Relaxed structures: NbMoB2

In NbMoB2, every Mo atom was replaced by Cr, Zr, Hf or W. Each began in the structure of NbMoB2, and the atoms and the lattice relaxed within its symmetry.

NbMoB2 (Amm2), relaxed in PBEsol (VASP):
{"group": "Amm2", "cell": {"a": 3.105, "b": 3.209, "c": 8.562}, "sites": [["B", "2a", 0, 0, 0.2931], ["B", "2b", 0.5, 0, 0.411], ["Mo", "2b", 0.5, 0, 0.7093], ["Nb", "2a", 0, 0, 0]]}

NbMoB2 (Amm2), relaxed in AM05 (ABINIT):
{"group": "Amm2", "cell": {"a": 3.103, "b": 3.203, "c": 8.552}, "sites": [["B", "2a", 0, 0, 0.293], ["B", "2b", 0.5, 0, 0.4112], ["Mo", "2b", 0.5, 0, 0.7093], ["Nb", "2a", 0, 0, 0]]}

NbMoB2 (Amm2), relaxed in OFR2 (VASP):
{"group": "Amm2", "cell": {"a": 3.116, "b": 3.219, "c": 8.575}, "sites": [["B", "2a", 0, 0, 0.2925], ["B", "2b", 0.5, 0, 0.4118], ["Mo", "2b", 0.5, 0, 0.7091], ["Nb", "2a", 0, 0, 0]]}

NbMoB2 (Amm2), relaxed in vdW-DF-cx (SIESTA):
{"group": "Amm2", "cell": {"a": 3.118, "b": 3.218, "c": 8.577}, "sites": [["B", "2a", 0, 0, 0.2923], ["B", "2b", 0.5, 0, 0.4122], ["Mo", "2b", 0.5, 0, 0.7088], ["Nb", "2a", 0, 0, 0.0001]]}

NbCrB2 (Amm2), relaxed in r2SCAN (VASP):
{"group": "Amm2", "cell": {"a": 3.032, "b": 3.128, "c": 8.338}, "sites": [["B", "2a", 0, 0, 0.2903], ["B", "2b", 0.5, 0, 0.4057], ["Cr", "2b", 0.5, 0, 0.7132], ["Nb", "2a", 0, 0, 0.0042]]}

NbCrB2 (Amm2), relaxed in PBEsol (VASP):
{"group": "Amm2", "cell": {"a": 3.015, "b": 3.109, "c": 8.316}, "sites": [["B", "2a", 0, 0, 0.29], ["B", "2b", 0.5, 0, 0.4057], ["Cr", "2b", 0.5, 0, 0.7136], ["Nb", "2a", 0, 0, 0.0041]]}

NbCrB2 (Amm2), relaxed in OFR2 (VASP):
{"group": "Amm2", "cell": {"a": 3.028, "b": 3.12, "c": 8.31}, "sites": [["B", "2a", 0, 0, 0.2895], ["B", "2b", 0.5, 0, 0.407], ["Cr", "2b", 0.5, 0, 0.7127], ["Nb", "2a", 0, 0, 0.0042]]}

NbCrB2 (Amm2), relaxed in vdW-DF-cx (SIESTA):
{"group": "Amm2", "cell": {"a": 3.029, "b": 3.121, "c": 8.324}, "sites": [["B", "2a", 0, 0, 0.2893], ["B", "2b", 0.5, 0, 0.4074], ["Cr", "2b", 0.5, 0, 0.7127], ["Nb", "2a", 0, 0, 0.0041]]}

NbZrB2 (Amm2), relaxed in r2SCAN (VASP):
{"group": "Amm2", "cell": {"a": 3.184, "b": 3.408, "c": 9.182}, "sites": [["B", "2a", 0, 0, 0.3062], ["B", "2b", 0.5, 0, 0.411], ["Nb", "2a", 0, 0, 0.9914], ["Zr", "2b", 0.5, 0, 0.7047]]}

NbZrB2 (Amm2), relaxed in PBEsol (VASP):
{"group": "Amm2", "cell": {"a": 3.172, "b": 3.384, "c": 9.086}, "sites": [["B", "2a", 0, 0, 0.3049], ["B", "2b", 0.5, 0, 0.4118], ["Nb", "2a", 0, 0, 0.9917], ["Zr", "2b", 0.5, 0, 0.705]]}

NbZrB2 (Amm2), relaxed in OFR2 (VASP):
{"group": "Amm2", "cell": {"a": 3.186, "b": 3.397, "c": 9.112}, "sites": [["B", "2a", 0, 0, 0.3042], ["B", "2b", 0.5, 0, 0.4126], ["Nb", "2a", 0, 0, 0.9919], ["Zr", "2b", 0.5, 0, 0.7048]]}

NbZrB2 (Amm2), relaxed in vdW-DF-cx (SIESTA):
{"group": "Amm2", "cell": {"a": 3.188, "b": 3.389, "c": 9.074}, "sites": [["B", "2a", 0, 0, 0.3031], ["B", "2b", 0.5, 0, 0.413], ["Nb", "2a", 0, 0, 0.9923], ["Zr", "2b", 0.5, 0, 0.705]]}

NbHfB2 (Amm2), relaxed in r2SCAN (VASP):
{"group": "Amm2", "cell": {"a": 3.169, "b": 3.383, "c": 9.029}, "sites": [["B", "2a", 0, 0, 0.3022], ["B", "2b", 0.5, 0, 0.4115], ["Hf", "2b", 0.5, 0, 0.7056], ["Nb", "2a", 0, 0, 0.994]]}

NbHfB2 (Amm2), relaxed in PBEsol (VASP):
{"group": "Amm2", "cell": {"a": 3.159, "b": 3.363, "c": 8.959}, "sites": [["B", "2a", 0, 0, 0.3015], ["B", "2b", 0.5, 0, 0.4123], ["Hf", "2b", 0.5, 0, 0.7056], ["Nb", "2a", 0, 0, 0.9939]]}

NbHfB2 (Amm2), relaxed in OFR2 (VASP):
{"group": "Amm2", "cell": {"a": 3.171, "b": 3.373, "c": 8.973}, "sites": [["B", "2a", 0, 0, 0.3005], ["B", "2b", 0.5, 0, 0.4131], ["Hf", "2b", 0.5, 0, 0.7056], ["Nb", "2a", 0, 0, 0.9943]]}

NbHfB2 (Amm2), relaxed in vdW-DF-cx (SIESTA):
{"group": "Amm2", "cell": {"a": 3.176, "b": 3.37, "c": 8.967}, "sites": [["B", "2a", 0, 0, 0.3001], ["B", "2b", 0.5, 0, 0.4133], ["Hf", "2b", 0.5, 0, 0.7056], ["Nb", "2a", 0, 0, 0.9944]]}

NbWB2 (Amm2), relaxed in r2SCAN (VASP):
{"group": "Amm2", "cell": {"a": 3.124, "b": 3.23, "c": 8.589}, "sites": [["B", "2a", 0, 0, 0.2924], ["B", "2b", 0.5, 0, 0.4113], ["Nb", "2a", 0, 0, 0.9999], ["W", "2b", 0.5, 0, 0.7098]]}

NbWB2 (Amm2), relaxed in PBEsol (VASP):
{"group": "Amm2", "cell": {"a": 3.111, "b": 3.215, "c": 8.553}, "sites": [["B", "2a", 0, 0, 0.2923], ["B", "2b", 0.5, 0, 0.4119], ["Nb", "2a", 0, 0, 0.9998], ["W", "2b", 0.5, 0, 0.7094]]}

NbWB2 (Amm2), relaxed in AM05 (ABINIT):
{"group": "Amm2", "cell": {"a": 3.108, "b": 3.209, "c": 8.543}, "sites": [["B", "2a", 0, 0, 0.2921], ["B", "2b", 0.5, 0, 0.4121], ["Nb", "2a", 0, 0, 0.9998], ["W", "2b", 0.5, 0, 0.7094]]}

NbWB2 (Amm2), relaxed in OFR2 (VASP):
{"group": "Amm2", "cell": {"a": 3.121, "b": 3.222, "c": 8.559}, "sites": [["B", "2a", 0, 0, 0.2916], ["B", "2b", 0.5, 0, 0.4125], ["Nb", "2a", 0, 0, 0.9999], ["W", "2b", 0.5, 0, 0.7094]]}

NbWB2 (Amm2), relaxed in vdW-DF-cx (SIESTA):
{"group": "Amm2", "cell": {"a": 3.124, "b": 3.224, "c": 8.571}, "sites": [["B", "2a", 0, 0, 0.2915], ["B", "2b", 0.5, 0, 0.413], ["Nb", "2a", 0, 0, 0.9999], ["W", "2b", 0.5, 0, 0.709]]}

NbHfB2 (Amm2), held on the lattice of NbMoB2, relaxed in r2SCAN (VASP):
{"group": "Amm2", "cell": {"a": 3.12, "b": 3.228, "c": 8.609}, "sites": [["B", "2a", 0, 0, 0.2984], ["B", "2b", 0.5, 0, 0.414], ["Hf", "2b", 0.5, 0, 0.705], ["Nb", "2a", 0, 0, 0.996]]}

NbHfB2 (Amm2), held on the lattice of NbMoB2, relaxed in PBEsol (VASP):
{"group": "Amm2", "cell": {"a": 3.105, "b": 3.209, "c": 8.562}, "sites": [["B", "2a", 0, 0, 0.2983], ["B", "2b", 0.5, 0, 0.4141], ["Hf", "2b", 0.5, 0, 0.7049], ["Nb", "2a", 0, 0, 0.996]]}

NbHfB2 (Amm2), held on the lattice of NbMoB2, relaxed in OFR2 (VASP):
{"group": "Amm2", "cell": {"a": 3.116, "b": 3.219, "c": 8.575}, "sites": [["B", "2a", 0, 0, 0.2974], ["B", "2b", 0.5, 0, 0.4149], ["Hf", "2b", 0.5, 0, 0.705], ["Nb", "2a", 0, 0, 0.9962]]}

NbHfB2 (Amm2), held on the lattice of NbMoB2, relaxed in vdW-DF-cx (SIESTA):
{"group": "Amm2", "cell": {"a": 3.118, "b": 3.218, "c": 8.577}, "sites": [["B", "2a", 0, 0, 0.2972], ["B", "2b", 0.5, 0, 0.4149], ["Hf", "2b", 0.5, 0, 0.705], ["Nb", "2a", 0, 0, 0.9963]]}
